Cubic Zn4CuNiSe8 from first principles

This crystal was built from Co5NiSe8 (F-43m) by replacing Co by Zn, then replacing 20% of the Zn by Cu in an ordered pattern.

The geometry is from r2SCAN (VASP, 500 eV cutoff) under symmetry constraints. Values from PBEsol (VASP) and the machine-learned potential PET-OMat-S follow a separate relaxation.

Computing times, on virtual CPUs of a shared Intel Xeon server
Method | k-points | One run
r2SCAN (VASP) | 5×5×5 | not given
r2SCAN (GPAW) | 5×5×5 | 29 min on 8 CPUs
PBEsol (VASP) | 5×5×5 | not given
TM (VASP) | 5×5×5 | not given
PET-OMat-S | n/a | under 1 s on 1 CPU
PBEsol+DMFT (w2dynamics) | 6×6×6 | not given
One run is the wall time to compute the 14-atom cell from scratch, at fixed geometry with those k-points, plus any analysis of its bands, orbitals and charges, which differs between methods. DMFT's k-points and times are for primitive cells, which can have fewer atoms, and one run covers its bands and all the iterations of its loop.

The properties listed below are for a state with no moment on Ni. The density of states is a broadened average over interpolated bands, and can be 20% or more from the value at the Fermi level itself.

The crystal is cubic (F-43m). Its primitive cell in fractional coordinates:
a, b, c = 7.387, 7.387, 7.387 Å; α, β, γ = 60°, 60°, 60°
Cu 0.75 0.75 0.75
Zn 0.3759 0.8722 0.3759
Zn 0.3759 0.3759 0.8722
Zn 0.3759 0.3759 0.3759
Zn 0.8722 0.3759 0.3759
Ni 0 0 0
Se 0.621 0.137 0.621
Se 0.621 0.621 0.137
Se 0.621 0.621 0.621
Se 0.137 0.621 0.621
Se 0.1264 0.6208 0.1264
Se 0.1264 0.1264 0.6208
Se 0.1264 0.1264 0.1264
Se 0.6208 0.1264 0.1264

At 0 K, PET-OMat-S finds it unstable against strain.

Property | Method and value
Formation energy (eV/atom) | r2SCAN gives −0.266, PBEsol gives −0.197, PET-OMat-S gives −0.215
Volume per atom (Å³) | r2SCAN gives 20.36, PBEsol gives 19.85, PET-OMat-S gives 20.79
Density of states within 0.4 eV of E_F (states/eV per atom) | r2SCAN gives 0.75, PBEsol gives 0.74

It has no band gap in r2SCAN. Dynamical mean-field theory (PBEsol+DMFT in w2dynamics; U = 9.4 eV and J = 0.98 eV on Cu d; U = 8.5 eV and J = 0.93 eV on Ni d; a static U of 3 eV on Se p) describes the paramagnet at 600 K. Such results depend on U and J, and some true Mott insulators stay metals. The paramagnet is a Fermi liquid. It has a mass enhancement of 1.1 and no large unscreened d moment.